Trigonal Ta2WMo2 from first principles

Ta2WMo2 was built from Nb2WMo2 (R3m; itself made from Mo by substitution) by replacing Nb by Ta.

How was it computed?
We optimised the atoms and lattice with plane-wave PBEsol in Quantum ESPRESSO, keeping the symmetry. We then ran r2SCAN+rVV10 (VASP) on the result. For comparison we relaxed it with the machine-learned potential PET-MAD-S 1.6.

Computing times, on virtual CPUs of a shared server
Method | k-points | One run
PBEsol (Quantum ESPRESSO) | 14×14×14 | 2.7 min on 8 CPUs
r2SCAN+rVV10 (VASP) | 14×14×14 | not given
PET-MAD-S 1.6 | n/a | under 1 s on 1 CPU
One run is the wall time to compute the 5-atom cell from scratch, at fixed geometry with those k-points, plus any analysis of its bands, orbitals and charges, which differs between methods.

A machine-learned potential finds that this structure, once disturbed, distorts and gains at least 350 meV per atom. The density of states is a broadened average over interpolated bands, and can be 20% or more from the value at the Fermi level itself.

Where are the atoms?
The crystal is trigonal, R3m (No. 160, hexagonal axes), with a = 3.029 Å, c = 31.443 Å. Its sites are Ta 3a (0, 0, 0.8005), 3a (0, 0, 0.5998); Mo 3a (0, 0, 0.0012), 3a (0, 0, 0.2002); W 3a (0, 0, 0.3982).

What does the calculation predict?
Property | PBEsol | PET-MAD-S 1.6 | r2SCAN+rVV10
Formation energy (eV/atom) | 0.282 | 0.337 | n/a
Volume per atom (Å³) | 16.66 | 17.18 | n/a
Bulk modulus (GPa) | n/a | 188 | n/a
Density of states at E_F (states/eV per atom) | 0.75 | n/a | 0.68

It has no band gap in PBEsol, and the states at the Fermi level are mainly Mo d and Ta d.

What is known of its stability?
At 0 K, PET-MAD-S 1.6 finds no imaginary vibration in a supercell of 80 atoms. In PBEsol it is unstable against its elements.